Computed properties of Sn3Pb2SiN8 (Pm)

This crystal was derived from Sn3Ge2SiN8 (Pm; itself made from Ge3N4 by substitution) by replacing Ge by Pb.

We optimised the atoms and lattice with plane-wave PBE in VASP, keeping the symmetry. We then ran mBJ (VASP) on the result. For comparison we relaxed it with the machine-learned potential MACE-MPA-0.

Computing times, on virtual CPUs of a shared server
Method | k-points | One run
PBE (VASP) | 4×8×4 | 3.4 min on 4 CPUs
mBJ (VASP) | 4×8×4 | 15 min on 6 CPUs
MACE-MPA-0 | n/a | under 1 s on 1 CPU
One run is the wall time to compute the 14-atom cell from scratch, at fixed geometry with those k-points, plus any analysis of its bands, orbitals and charges, which differs between methods.

Spin-orbit coupling is left out of the properties listed below, though the crystal holds Pb.

The crystal is monoclinic (Pm). Its primitive cell in extended XYZ format, in Å:
14
Lattice="-4.2484 0 7.8072 0 3.4062 0 -4.5251 0 -7.551" pbc="T T T"
N -4.301 0 2.548
N -4.218 1.703 -2.25
N -2.9 0 -0.268
N -1.345 1.703 -2.008
N -1.292 1.703 2.232
N -2.651 0 4.85
N -6.542 1.703 0.429
N -2.934 0 -4.701
Si -2.875 1.703 -1.158
Pb -4.891 0 4.666
Pb -6.321 1.703 -1.728
Sn -2.378 0 1.815
Sn -4.027 1.703 -4.291
Sn -5.966 0 1.4

Si has 4 N at 1.73 to 1.92 Å; Sn has 4 N at 2.02 to 2.15 Å; Pb has 4 N at 2.14 to 2.25 Å.

Band gap (eV): PBE gives 0.00, mBJ gives 0.70
Formation energy (eV/atom): PBE gives 0.444, MACE-MPA-0 gives 0.338
Volume per atom (Å³): PBE gives 16.40, MACE-MPA-0 gives 16.23

It has no band gap in PBE.

At 0 K, MACE-MPA-0 finds it unstable, with imaginary vibration at the zone centre (down to 84i cm⁻¹). In PBE it is unstable against its elements.